Relaxed structures: InAl3Sb2As2

Biaxial strain was applied to InAl3Sb2As2 in the (010) plane. Positive strain is tensile. Indices refer to the conventional cell of the ordered crystal (Cm). On the hexagonal axes of the simpler crystal in which Al and In aren't told apart, (010) is of the type {11-20}. The atoms and the rest of the lattice relaxed, so that the only stress is the imposed one.

InAl3Sb2As2 (Cm), relaxed in r2SCAN+D4:
{"group": "Cm", "cell": {"a": 14.14, "b": 4.239, "c": 7.338, "beta": 99.97}, "sites": [["Al", "2a", 0.2558, 0, 0.7492], ["Al", "2a", 0.2597, 0.5, 0.256], ["Al", "2a", 0.4911, 0, 0.498], ["As", "2a", 0.3027, 0.5, 0.9341], ["As", "2a", 0.3141, 0, 0.4381], ["In", "2a", 0.4916, 0.5, 0.9961], ["Sb", "2a", 0.0651, 0, 0.6744], ["Sb", "2a", 0.0699, 0.5, 0.2042]]}

InAl3Sb2As2 (Cm), relaxed in HSE06:
{"group": "Cm", "cell": {"a": 14.18, "b": 4.25, "c": 7.365, "beta": 99.94}, "sites": [["Al", "2a", 0.2556, 0, 0.7491], ["Al", "2a", 0.2594, 0.5, 0.2559], ["Al", "2a", 0.4914, 0, 0.4979], ["As", "2a", 0.3031, 0.5, 0.9343], ["As", "2a", 0.3142, 0, 0.4382], ["In", "2a", 0.4918, 0.5, 0.9962], ["Sb", "2a", 0.0649, 0, 0.6746], ["Sb", "2a", 0.0696, 0.5, 0.2037]]}

InAl3Sb2As2 (Cm), -1.6% biaxial strain in the (010) plane, relaxed in r2SCAN:
{"group": "Cm", "cell": {"a": 13.96, "b": 4.299, "c": 7.247, "beta": 99.97}, "sites": [["Al", "2a", 0.2563, 0, 0.7494], ["Al", "2a", 0.2605, 0.5, 0.2563], ["Al", "2a", 0.4914, 0, 0.5006], ["As", "2a", 0.3019, 0.5, 0.932], ["As", "2a", 0.3135, 0, 0.4363], ["In", "2a", 0.4922, 0.5, 0.9989], ["Sb", "2a", 0.0646, 0, 0.673], ["Sb", "2a", 0.0696, 0.5, 0.2035]]}

InAl3Sb2As2 (Cm), -1.6% biaxial strain in the (010) plane, relaxed in PBEsol:
{"group": "Cm", "cell": {"a": 13.919, "b": 4.294, "c": 7.226, "beta": 100.0}, "sites": [["Al", "2a", 0.2566, 0, 0.7494], ["Al", "2a", 0.2609, 0.5, 0.2563], ["Al", "2a", 0.4912, 0, 0.5012], ["As", "2a", 0.3018, 0.5, 0.9314], ["As", "2a", 0.3129, 0, 0.4355], ["In", "2a", 0.4922, 0.5, 0.9994], ["Sb", "2a", 0.0647, 0, 0.6732], ["Sb", "2a", 0.0697, 0.5, 0.2036]]}

InAl3Sb2As2 (Cm), -1.6% biaxial strain in the (010) plane, relaxed in r2SCAN+D4:
{"group": "Cm", "cell": {"a": 13.914, "b": 4.285, "c": 7.221, "beta": 99.97}, "sites": [["Al", "2a", 0.2564, 0, 0.7496], ["Al", "2a", 0.2607, 0.5, 0.2565], ["Al", "2a", 0.4913, 0, 0.5007], ["As", "2a", 0.3017, 0.5, 0.9319], ["As", "2a", 0.3134, 0, 0.4362], ["In", "2a", 0.4921, 0.5, 0.9988], ["Sb", "2a", 0.0647, 0, 0.6728], ["Sb", "2a", 0.0698, 0.5, 0.2035]]}

InAl3Sb2As2 (Cm), -1.6% biaxial strain in the (010) plane, relaxed in HSE06:
{"group": "Cm", "cell": {"a": 13.953, "b": 4.295, "c": 7.247, "beta": 99.94}, "sites": [["Al", "2a", 0.2562, 0, 0.7496], ["Al", "2a", 0.2603, 0.5, 0.2565], ["Al", "2a", 0.4916, 0, 0.5004], ["As", "2a", 0.3021, 0.5, 0.9323], ["As", "2a", 0.3135, 0, 0.4365], ["In", "2a", 0.4923, 0.5, 0.9988], ["Sb", "2a", 0.0645, 0, 0.673], ["Sb", "2a", 0.0695, 0.5, 0.203]]}

InAl3Sb2As2 (Cm), -0.8% biaxial strain in the (010) plane, relaxed in r2SCAN:
{"group": "Cm", "cell": {"a": 14.073, "b": 4.276, "c": 7.306, "beta": 99.97}, "sites": [["Al", "2a", 0.256, 0, 0.7493], ["Al", "2a", 0.26, 0.5, 0.2561], ["Al", "2a", 0.4913, 0, 0.4992], ["As", "2a", 0.3024, 0.5, 0.9332], ["As", "2a", 0.3139, 0, 0.4373], ["In", "2a", 0.492, 0.5, 0.9974], ["Sb", "2a", 0.0648, 0, 0.6737], ["Sb", "2a", 0.0697, 0.5, 0.2038]]}

InAl3Sb2As2 (Cm), -0.8% biaxial strain in the (010) plane, relaxed in PBEsol:
{"group": "Cm", "cell": {"a": 14.032, "b": 4.268, "c": 7.285, "beta": 100.0}, "sites": [["Al", "2a", 0.2563, 0, 0.7493], ["Al", "2a", 0.2603, 0.5, 0.2561], ["Al", "2a", 0.4911, 0, 0.4996], ["As", "2a", 0.3024, 0.5, 0.9328], ["As", "2a", 0.3134, 0, 0.4368], ["In", "2a", 0.492, 0.5, 0.9977], ["Sb", "2a", 0.0649, 0, 0.6739], ["Sb", "2a", 0.0697, 0.5, 0.2038]]}

InAl3Sb2As2 (Cm), -0.8% biaxial strain in the (010) plane, relaxed in r2SCAN+D4:
{"group": "Cm", "cell": {"a": 14.027, "b": 4.261, "c": 7.279, "beta": 99.97}, "sites": [["Al", "2a", 0.2561, 0, 0.7494], ["Al", "2a", 0.2601, 0.5, 0.2562], ["Al", "2a", 0.4912, 0, 0.4992], ["As", "2a", 0.3022, 0.5, 0.9331], ["As", "2a", 0.3138, 0, 0.4373], ["In", "2a", 0.4918, 0.5, 0.9974], ["Sb", "2a", 0.0649, 0, 0.6736], ["Sb", "2a", 0.0698, 0.5, 0.2039]]}

InAl3Sb2As2 (Cm), -0.8% biaxial strain in the (010) plane, relaxed in HSE06:
{"group": "Cm", "cell": {"a": 14.067, "b": 4.272, "c": 7.306, "beta": 99.94}, "sites": [["Al", "2a", 0.2559, 0, 0.7493], ["Al", "2a", 0.2599, 0.5, 0.2562], ["Al", "2a", 0.4915, 0, 0.499], ["As", "2a", 0.3026, 0.5, 0.9334], ["As", "2a", 0.3139, 0, 0.4374], ["In", "2a", 0.492, 0.5, 0.9974], ["Sb", "2a", 0.0647, 0, 0.6738], ["Sb", "2a", 0.0695, 0.5, 0.2033]]}

InAl3Sb2As2 (Cm), +0.8% biaxial strain in the (010) plane, relaxed in r2SCAN:
{"group": "Cm", "cell": {"a": 14.3, "b": 4.234, "c": 7.424, "beta": 99.97}, "sites": [["Al", "2a", 0.2554, 0, 0.749], ["Al", "2a", 0.2592, 0.5, 0.2557], ["Al", "2a", 0.4911, 0, 0.4969], ["As", "2a", 0.3033, 0.5, 0.9349], ["As", "2a", 0.3146, 0, 0.4388], ["In", "2a", 0.4916, 0.5, 0.9951], ["Sb", "2a", 0.0651, 0, 0.6751], ["Sb", "2a", 0.0698, 0.5, 0.2045]]}

InAl3Sb2As2 (Cm), +0.8% biaxial strain in the (010) plane, relaxed in PBEsol:
{"group": "Cm", "cell": {"a": 14.259, "b": 4.221, "c": 7.403, "beta": 100.0}, "sites": [["Al", "2a", 0.2558, 0, 0.749], ["Al", "2a", 0.2594, 0.5, 0.2556], ["Al", "2a", 0.4907, 0, 0.4968], ["As", "2a", 0.3034, 0.5, 0.935], ["As", "2a", 0.314, 0, 0.4387], ["In", "2a", 0.4915, 0.5, 0.9948], ["Sb", "2a", 0.0653, 0, 0.6754], ["Sb", "2a", 0.0698, 0.5, 0.2046]]}

InAl3Sb2As2 (Cm), +0.8% biaxial strain in the (010) plane, relaxed in r2SCAN+D4:
{"group": "Cm", "cell": {"a": 14.253, "b": 4.218, "c": 7.397, "beta": 99.97}, "sites": [["Al", "2a", 0.2555, 0, 0.749], ["Al", "2a", 0.2593, 0.5, 0.2557], ["Al", "2a", 0.491, 0, 0.4969], ["As", "2a", 0.3031, 0.5, 0.9349], ["As", "2a", 0.3145, 0, 0.4388], ["In", "2a", 0.4914, 0.5, 0.995], ["Sb", "2a", 0.0652, 0, 0.6751], ["Sb", "2a", 0.0699, 0.5, 0.2046]]}

InAl3Sb2As2 (Cm), +0.8% biaxial strain in the (010) plane, relaxed in HSE06:
{"group": "Cm", "cell": {"a": 14.293, "b": 4.23, "c": 7.424, "beta": 99.94}, "sites": [["Al", "2a", 0.2553, 0, 0.7489], ["Al", "2a", 0.259, 0.5, 0.2557], ["Al", "2a", 0.4913, 0, 0.4968], ["As", "2a", 0.3035, 0.5, 0.9351], ["As", "2a", 0.3145, 0, 0.4389], ["In", "2a", 0.4917, 0.5, 0.9951], ["Sb", "2a", 0.065, 0, 0.6754], ["Sb", "2a", 0.0696, 0.5, 0.2041]]}

InAl3Sb2As2 (Cm), +1.6% biaxial strain in the (010) plane, relaxed in r2SCAN:
{"group": "Cm", "cell": {"a": 14.414, "b": 4.216, "c": 7.483, "beta": 99.97}, "sites": [["Al", "2a", 0.2552, 0, 0.7489], ["Al", "2a", 0.2588, 0.5, 0.2555], ["Al", "2a", 0.4911, 0, 0.496], ["As", "2a", 0.3037, 0.5, 0.9355], ["As", "2a", 0.3148, 0, 0.4393], ["In", "2a", 0.4914, 0.5, 0.9941], ["Sb", "2a", 0.0651, 0, 0.6758], ["Sb", "2a", 0.0698, 0.5, 0.2049]]}

InAl3Sb2As2 (Cm), +1.6% biaxial strain in the (010) plane, relaxed in PBEsol:
{"group": "Cm", "cell": {"a": 14.372, "b": 4.201, "c": 7.461, "beta": 100.0}, "sites": [["Al", "2a", 0.2555, 0, 0.7488], ["Al", "2a", 0.259, 0.5, 0.2554], ["Al", "2a", 0.4907, 0, 0.4958], ["As", "2a", 0.3038, 0.5, 0.9357], ["As", "2a", 0.3144, 0, 0.4393], ["In", "2a", 0.4913, 0.5, 0.9938], ["Sb", "2a", 0.0654, 0, 0.6762], ["Sb", "2a", 0.0699, 0.5, 0.205]]}

InAl3Sb2As2 (Cm), +1.6% biaxial strain in the (010) plane, relaxed in r2SCAN+D4:
{"group": "Cm", "cell": {"a": 14.366, "b": 4.199, "c": 7.455, "beta": 99.97}, "sites": [["Al", "2a", 0.2553, 0, 0.7488], ["Al", "2a", 0.2589, 0.5, 0.2555], ["Al", "2a", 0.4909, 0, 0.4959], ["As", "2a", 0.3036, 0.5, 0.9356], ["As", "2a", 0.3148, 0, 0.4393], ["In", "2a", 0.4913, 0.5, 0.994], ["Sb", "2a", 0.0653, 0, 0.6759], ["Sb", "2a", 0.07, 0.5, 0.205]]}

InAl3Sb2As2 (Cm), +1.6% biaxial strain in the (010) plane, relaxed in HSE06:
{"group": "Cm", "cell": {"a": 14.407, "b": 4.211, "c": 7.483, "beta": 99.94}, "sites": [["Al", "2a", 0.255, 0, 0.7488], ["Al", "2a", 0.2586, 0.5, 0.2555], ["Al", "2a", 0.4913, 0, 0.4959], ["As", "2a", 0.3039, 0.5, 0.9357], ["As", "2a", 0.3148, 0, 0.4394], ["In", "2a", 0.4915, 0.5, 0.9942], ["Sb", "2a", 0.0651, 0, 0.6761], ["Sb", "2a", 0.0697, 0.5, 0.2045]]}

InAl3Sb2As2 (Cm), +1.6% biaxial strain in the (010) plane, other dimensions held, relaxed in r2SCAN:
{"group": "Cm", "cell": {"a": 14.414, "b": 4.254, "c": 7.483, "beta": 99.97}, "sites": [["Al", "2a", 0.2552, 0, 0.749], ["Al", "2a", 0.2589, 0.5, 0.2556], ["Al", "2a", 0.4913, 0, 0.4966], ["As", "2a", 0.3037, 0.5, 0.9351], ["As", "2a", 0.3148, 0, 0.4389], ["In", "2a", 0.4918, 0.5, 0.995], ["Sb", "2a", 0.0649, 0, 0.6754], ["Sb", "2a", 0.0696, 0.5, 0.2044]]}

InAl3Sb2As2 (Cm), +1.6% biaxial strain in the (010) plane, other dimensions held, relaxed in PBEsol:
{"group": "Cm", "cell": {"a": 14.372, "b": 4.244, "c": 7.461, "beta": 100.0}, "sites": [["Al", "2a", 0.2556, 0, 0.749], ["Al", "2a", 0.2591, 0.5, 0.2555], ["Al", "2a", 0.4909, 0, 0.4966], ["As", "2a", 0.3038, 0.5, 0.9352], ["As", "2a", 0.3143, 0, 0.4388], ["In", "2a", 0.4917, 0.5, 0.9948], ["Sb", "2a", 0.0651, 0, 0.6756], ["Sb", "2a", 0.0696, 0.5, 0.2044]]}

InAl3Sb2As2 (Cm), +1.6% biaxial strain in the (010) plane, other dimensions held, relaxed in r2SCAN+D4:
{"group": "Cm", "cell": {"a": 14.366, "b": 4.239, "c": 7.455, "beta": 99.97}, "sites": [["Al", "2a", 0.2553, 0, 0.749], ["Al", "2a", 0.259, 0.5, 0.2556], ["Al", "2a", 0.4912, 0, 0.4966], ["As", "2a", 0.3035, 0.5, 0.9351], ["As", "2a", 0.3147, 0, 0.4389], ["In", "2a", 0.4916, 0.5, 0.9949], ["Sb", "2a", 0.065, 0, 0.6754], ["Sb", "2a", 0.0697, 0.5, 0.2045]]}

InAl3Sb2As2 (Cm), +1.6% biaxial strain in the (010) plane, other dimensions held, relaxed in HSE06:
{"group": "Cm", "cell": {"a": 14.407, "b": 4.25, "c": 7.483, "beta": 99.94}, "sites": [["Al", "2a", 0.2551, 0, 0.7489], ["Al", "2a", 0.2587, 0.5, 0.2556], ["Al", "2a", 0.4915, 0, 0.4966], ["As", "2a", 0.3039, 0.5, 0.9353], ["As", "2a", 0.3148, 0, 0.439], ["In", "2a", 0.4918, 0.5, 0.9951], ["Sb", "2a", 0.0648, 0, 0.6756], ["Sb", "2a", 0.0694, 0.5, 0.204]]}
